Relaxed structures: Cd2SSe

A uniaxial stress strained Cd2SSe along [11-20]. Positive strain is tensile. Indices refer to the conventional cell of the ordered crystal (P3m1). The atoms and the rest of the lattice relaxed, so that the only stress is the imposed one.

Cd2SSe (P3m1), +0.5% uniaxial strain along [11-20], relaxed in PBEsol (GPAW):
{"group": "Cm", "cell": {"a": 7.266, "b": 4.226, "c": 13.706, "beta": 90.0}, "sites": [["Cd", "2a", 0.1667, 0.5, 0.5003], ["Cd", "2a", 0.1669, 0.5, 0.9999], ["Cd", "2a", 0.4997, 0.5, 0.2607], ["Cd", "2a", 0.5, 0.5, 0.7395], ["S", "2a", 0.0011, 0, 0.5555], ["S", "2a", 0.1654, 0.5, 0.3158], ["Se", "2a", 0.0014, 0, 0.0684], ["Se", "2a", 0.1655, 0.5, 0.8082]]}

Cd2SSe (P3m1), +1% uniaxial strain along [11-20], relaxed in PBEsol (GPAW):
{"group": "Cm", "cell": {"a": 7.248, "b": 4.247, "c": 13.69, "beta": 90.0}, "sites": [["Cd", "2a", 0.1668, 0.5, 0.5004], ["Cd", "2a", 0.1672, 0.5, 0], ["Cd", "2a", 0.4994, 0.5, 0.2609], ["Cd", "2a", 0.4999, 0.5, 0.7396], ["S", "2a", 0.0022, 0, 0.5554], ["S", "2a", 0.164, 0.5, 0.3157], ["Se", "2a", 0.0029, 0, 0.0682], ["Se", "2a", 0.1643, 0.5, 0.808]]}

Cd2SSe (P3m1), +1.5% uniaxial strain along [11-20], relaxed in PBEsol (GPAW):
{"group": "Cm", "cell": {"a": 7.23, "b": 4.268, "c": 13.672, "beta": 90.0}, "sites": [["Cd", "2a", 0.1669, 0.5, 0.5006], ["Cd", "2a", 0.1675, 0.5, 0.0002], ["Cd", "2a", 0.4991, 0.5, 0.261], ["Cd", "2a", 0.4998, 0.5, 0.7397], ["S", "2a", 0.0033, 0, 0.5552], ["S", "2a", 0.1627, 0.5, 0.3155], ["Se", "2a", 0.0043, 0, 0.0681], ["Se", "2a", 0.163, 0.5, 0.8079]]}

Cd2SSe (P3m1), +1.5% uniaxial strain along [11-20], other dimensions held, relaxed in PBEsol (GPAW):
{"group": "Cm", "cell": {"a": 7.283, "b": 4.268, "c": 13.723, "beta": 90.0}, "sites": [["Cd", "2a", 0.1667, 0.5, 0.4995], ["Cd", "2a", 0.1671, 0.5, 0.9998], ["Cd", "2a", 0.4995, 0.5, 0.7391], ["Cd", "2a", 0.5, 0.5, 0.2602], ["S", "2a", 0.0021, 0, 0.4446], ["S", "2a", 0.1642, 0.5, 0.6844], ["Se", "2a", 0.0028, 0, 0.932], ["Se", "2a", 0.1643, 0.5, 0.1921]]}
